Relaxed structures from a DFT study of Ge on Si's site in Si2ON2 (Cmc21)

They can include metastable forms and reference structures, such as a clean host or a free molecule. Learned potentials proposed many of the starting structures, and made any amorphous part.

A periodic cell (GeN32O16Si31, charge -4), relaxed in DD-RSH-CAM:
80
Lattice="8.8846 -5.5009 0 -8.8846 -5.5009 0 0 -5.5009 -9.712" pbc="T T T"
Si -2.835 -13.025 -9.702
Si -1.589 -10.217 -9.705
Si -2.856 -7.449 -9.711
Si 2.843 -7.375 -9.683
O -4.409 -12.733 -9.561
O 4.458 -12.662 -9.523
Si 7.672 -10.256 -9.468
O -0.002 -9.943 -9.544
N 2.407 -14.358 -8.983
N 2.01 -11.643 -8.976
N -2.483 -8.973 -8.965
N 2.497 -8.953 -8.985
N -1.935 -6.284 -8.971
N -2.407 -14.479 -8.928
N -1.982 -11.711 -8.945
N 1.944 -6.274 -8.928
O -0.436 -4.846 -7.981
Si -6.06 -9.078 -7.385
Si 1.528 -6.297 -7.358
Si -1.575 -11.83 -7.289
Si 1.606 -11.804 -7.317
Si 6.042 -9.114 -7.281
Si -2.865 -9.024 -7.285
Si 2.871 -9.019 -7.318
Si -1.34 -6.15 -7.34
O 0.016 -12.028 -7.108
O -4.454 -9.286 -7.116
O 4.444 -9.276 -7.126
O 0.066 -6.821 -6.8
N -2.408 -13.11 -6.503
N 2.443 -13.072 -6.533
N -6.87 -10.324 -6.526
N -2.009 -10.343 -6.523
N 2.011 -10.311 -6.541
N -2.4 -7.568 -6.539
N 2.512 -7.547 -6.539
N 6.659 -10.426 -6.379
Si -1.568 -10.186 -4.867
Si 1.611 -10.163 -4.873
Si -6.025 -7.422 -4.884
Si -2.841 -7.441 -4.91
Si 2.9 -7.396 -4.914
Si 6.059 -7.446 -4.851
Si 1.572 -4.669 -4.907
Si -1.625 -4.724 -4.838
O 0.019 -9.919 -4.703
O -4.436 -7.2 -4.689
O 4.485 -7.153 -4.666
O -0.026 -4.453 -4.704
N 2.51 -8.885 -4.156
N -1.949 -11.689 -4.104
N 2.006 -11.654 -4.102
N -6.463 -8.895 -4.099
N -2.445 -8.933 -4.1
N 6.442 -8.929 -4.057
N 2.033 -6.133 -4.119
N -1.999 -6.203 -4.049
Si 2.864 -9.03 -2.478
Si 1.646 -6.27 -2.462
Si -2.82 -9.114 -2.414
Si -1.551 -6.347 -2.417
Si 7.301 -6.306 -2.406
Si -7.329 -6.235 -2.402
Si -2.874 -3.59 -2.414
Si 2.869 -3.49 -2.44
O -0.006 -12.142 -2.282
O 4.432 -9.394 -2.257
O -4.437 -9.266 -2.281
O 0.052 -6.48 -2.307
N 1.803 -10.166 -1.838
N 2.638 -7.468 -1.754
N -2 -10.365 -1.667
N -2.4 -7.612 -1.653
N 6.417 -7.609 -1.671
N -6.402 -7.505 -1.677
N -1.993 -4.858 -1.653
N 1.996 -4.769 -1.687
Ge 0.702 -9.147 -0.558
Si 2.875 -7.439 -0.018
Si 1.596 -4.665 -0.02
